Relaxed structures: W2SSe3

One point defect at a time was put into W2SSe3: Se-on-S antisite; Se vacancy (site 1 of 3). The perfect cell has 24 atoms. Its lattice was held, and the atoms relaxed.

A neutral Se-on-S antisite in W2SSe3 (P3m1), 24-atom cell, relaxed in PBE+D3(BJ) (GPAW):
{"group": "P3m1", "cell": {"a": 6.49, "c": 12.608}, "sites": [["S", "3d", 0.3334, 0.1667, 0.1235], ["Se", "1b", "1/3", "2/3", 0.111], ["Se", "1b", "1/3", "2/3", 0.3783], ["Se", "1c", "2/3", "1/3", 0.6169], ["Se", "1c", "2/3", "1/3", 0.8864], ["Se", "3d", 0.1662, 0.3324, 0.886], ["Se", "3d", 0.1668, 0.3336, 0.6171], ["Se", "3d", 0.3339, 0.167, 0.3807], ["W", "1b", "1/3", "2/3", 0.7518], ["W", "1c", "2/3", "1/3", 0.2448], ["W", "3d", 0.1651, 0.3301, 0.2449], ["W", "3d", 0.3337, 0.1668, 0.7514]]}

A neutral Se vacancy (site 1 of 3) in W2SSe3 (P3m1), 24-atom cell, relaxed in PBE+D3(BJ) (GPAW):
{"group": "P3m1", "cell": {"a": 6.49, "c": 12.608}, "sites": [["S", "1a", 0, 0, 0.1206], ["S", "3d", 0.0007, 0.5004, 0.1206], ["Se", "1a", 0, 0, 0.3776], ["Se", "1b", "1/3", "2/3", 0.6129], ["Se", "3d", 0.333, 0.1665, 0.8872], ["Se", "3d", 0.3395, 0.1697, 0.6216], ["Se", "3d", 0.5002, 0.0004, 0.3775], ["W", "1a", 0, 0, 0.7539], ["W", "1b", "1/3", "2/3", 0.2423], ["W", "3d", 0.0169, 0.5084, 0.7531], ["W", "3d", 0.3334, 0.1667, 0.2419]]}
